Relaxed structures: PbPtF6

In PbPtF6, every Pb atom was replaced by Zn, Ge, Cd or Hg. Each began in the structure of PbPtF6, and the atoms and the lattice relaxed within its symmetry.

PbPtF6 (R-3m), unstable to distortion according to a learned potential, relaxed in PBEsol (VASP):
{"group": "R-3m", "cell": {"a": 7.288, "c": 7.058}, "sites": [["F", "18h", 0.0967, 0.5483, 0.8434], ["Pb", "3b", 0, 0, 0.5], ["Pt", "3a", 0, 0, 0]]}

PbPtF6 (R-3m), unstable to distortion according to a learned potential, relaxed in PBE (CP2K):
{"group": "R-3m", "cell": {"a": 7.487, "c": 7.195}, "sites": [["F", "18h", 0.0994, 0.5497, 0.8413], ["Pb", "3b", 0, 0, 0.5], ["Pt", "3a", 0, 0, 0]]}

ZnPtF6 (R-3m), unstable to distortion according to a learned potential, relaxed in PBEsol (VASP) (doubtful):
{"group": "R-3m", "cell": {"a": 9.293, "c": 5.653}, "sites": [["F", "18h", 0.0894, 0.1787, 0.2344], ["Pt", "3a", 0, 0, 0], ["Zn", "3b", 0, 0, 0.5]]}

ZnPtF6 (R-3m), unstable to distortion according to a learned potential, relaxed in PBE (CP2K):
{"group": "R-3m", "cell": {"a": 9.718, "c": 5.726}, "sites": [["F", "18h", 0.0867, 0.1734, 0.2334], ["Pt", "3a", 0, 0, 0], ["Zn", "3b", 0, 0, 0.5]]}

GePtF6 (R-3m), unstable to distortion according to a learned potential, relaxed in PBE (CP2K):
{"group": "R-3m", "cell": {"a": 8.929, "c": 6.173}, "sites": [["F", "18h", 0.0969, 0.1937, 0.2082], ["Ge", "3b", 0, 0, 0.5], ["Pt", "3a", 0, 0, 0]]}

CdPtF6 (R-3m), unstable to distortion according to a learned potential, relaxed in PBE (CP2K):
{"group": "R-3m", "cell": {"a": 8.994, "c": 6.216}, "sites": [["Cd", "3b", 0, 0, 0.5], ["F", "18h", 0.0952, 0.1904, 0.2096], ["Pt", "3a", 0, 0, 0]]}

HgPtF6 (R-3m), unstable to distortion according to a learned potential, relaxed in PBE (CP2K):
{"group": "R-3m", "cell": {"a": 8.745, "c": 6.447}, "sites": [["F", "18h", 0.0978, 0.1955, 0.2005], ["Hg", "3b", 0, 0, 0.5], ["Pt", "3a", 0, 0, 0]]}

HgPtF6 (R-3m), held on the lattice of PbPtF6, relaxed in PBEsol (VASP):
{"group": "R-3m", "cell": {"a": 7.288, "c": 7.058}, "sites": [["F", "18h", 0.1029, 0.5515, 0.8493], ["Hg", "3b", 0, 0, 0.5], ["Pt", "3a", 0, 0, 0]]}

HgPtF6 (R-3m), held on the lattice of PbPtF6, relaxed in PBE (CP2K):
{"group": "R-3m", "cell": {"a": 7.488, "c": 7.194}, "sites": [["F", "18h", 0.1057, 0.5528, 0.8466], ["Hg", "3b", 0, 0, 0.5], ["Pt", "3a", 0, 0, 0]]}
